Relaxed structures: Cr3Ir

In Cr3Ir, one Ir atom in 8 was replaced by Ag or In. All runs used one cell of 32 atoms, in which the atoms and the lattice relaxed.

Ag substituting for Ir in Cr3Ir (Pm-3n), 1 in 8, relaxed in r2SCAN (VASP):
{"group": "Im-3", "cell": {"a": 9.234}, "sites": [["Ag", "2a", 0, 0, 0], ["Cr", "24g", 0, 0.1297, 0.2542], ["Cr", "24g", 0, 0.3719, 0.2488], ["Ir", "6b", 0, 0, 0.5], ["Ir", "8c", 0.25, 0.25, 0.25]]}

Ag substituting for Ir in Cr3Ir (Pm-3n), 1 in 8, relaxed in PBEsol (VASP):
{"group": "Im-3", "cell": {"a": 9.198}, "sites": [["Ag", "2a", 0, 0, 0], ["Cr", "24g", 0, 0.127, 0.2539], ["Cr", "24g", 0, 0.3738, 0.2491], ["Ir", "6b", 0, 0, 0.5], ["Ir", "8c", 0.25, 0.25, 0.25]]}

Ag substituting for Ir in Cr3Ir (Pm-3n), 1 in 8, relaxed in rMS-RPBEl (VASP):
{"group": "Im-3", "cell": {"a": 9.214}, "sites": [["Ag", "2a", 0, 0, 0], ["Cr", "24g", 0, 0.1288, 0.2543], ["Cr", "24g", 0, 0.3729, 0.2489], ["Ir", "6b", 0, 0, 0.5], ["Ir", "8c", 0.25, 0.25, 0.25]]}

In substituting for Ir in Cr3Ir (Pm-3n), 1 in 8, relaxed in r2SCAN (VASP):
{"group": "Im-3", "cell": {"a": 9.26}, "sites": [["Cr", "24g", 0, 0.1332, 0.2567], ["Cr", "24g", 0, 0.3708, 0.2484], ["In", "2a", 0, 0, 0], ["Ir", "6b", 0, 0, 0.5], ["Ir", "8c", 0.25, 0.25, 0.25]]}

In substituting for Ir in Cr3Ir (Pm-3n), 1 in 8, relaxed in PBEsol (VASP):
{"group": "Im-3", "cell": {"a": 9.224}, "sites": [["Cr", "24g", 0, 0.1302, 0.2566], ["Cr", "24g", 0, 0.3726, 0.2485], ["In", "2a", 0, 0, 0], ["Ir", "6b", 0, 0, 0.5], ["Ir", "8c", 0.25, 0.25, 0.25]]}

In substituting for Ir in Cr3Ir (Pm-3n), 1 in 8, relaxed in rMS-RPBEl (VASP):
{"group": "Im-3", "cell": {"a": 9.241}, "sites": [["Cr", "24g", 0, 0.1324, 0.2572], ["Cr", "24g", 0, 0.3716, 0.2484], ["In", "2a", 0, 0, 0], ["Ir", "6b", 0, 0, 0.5], ["Ir", "8c", 0.25, 0.25, 0.25]]}
